Relaxed structures: ZrV2

In ZrV2, one Zr atom in 8 was replaced by Sc or Mo. All runs used one cell of 24 atoms, in which the atoms and the lattice relaxed.

Mo substituting for Zr in ZrV2 (Fd-3m), 1 in 8, relaxed in r2SCAN (VASP):
{"group": "P-43m", "cell": {"a": 7.293}, "sites": [["Mo", "1b", 0.5, 0.5, 0.5], ["V", "4e", 0.1259, 0.1259, 0.1259], ["V", "12i", 0.1326, 0.3795, 0.3795], ["Zr", "3d", 0, 0, 0.5], ["Zr", "4e", 0.2516, 0.2516, 0.7484]]}

Mo substituting for Zr in ZrV2 (Fd-3m), 1 in 8, relaxed in PBEsol (VASP):
{"group": "P-43m", "cell": {"a": 7.216}, "sites": [["Mo", "1b", 0.5, 0.5, 0.5], ["V", "4e", 0.1255, 0.1255, 0.1255], ["V", "12i", 0.1316, 0.3787, 0.3787], ["Zr", "3d", 0, 0, 0.5], ["Zr", "4e", 0.252, 0.252, 0.748]]}
